Relaxed structures: MoSeTe

In MoSeTe, one Mo atom in 8 (next to 6 Se) was replaced by Cr or Nb. All runs used one cell of 24 atoms, in which the atoms and the lattice relaxed.

Nb substituting for Mo (next to 6 Se) in MoSeTe (P-6m2), 1 in 8, spin-polarized, relaxed in rev-vdW-DF2 (VASP):
{"group": "P-6m2", "cell": {"a": 6.86, "c": 13.456}, "sites": [["Mo", "1b", 0, 0, 0.5], ["Mo", "3j", 0.3348, 0.1674, 0], ["Mo", "3k", 0.5001, 0.0003, 0.5], ["Nb", "1c", "1/3", "2/3", 0], ["Se", "2g", 0, 0, 0.1206], ["Se", "6n", 0.5022, 0.0044, 0.1228], ["Te", "2h", "1/3", "2/3", 0.3616], ["Te", "6n", 0.3333, 0.1666, 0.3614]]}
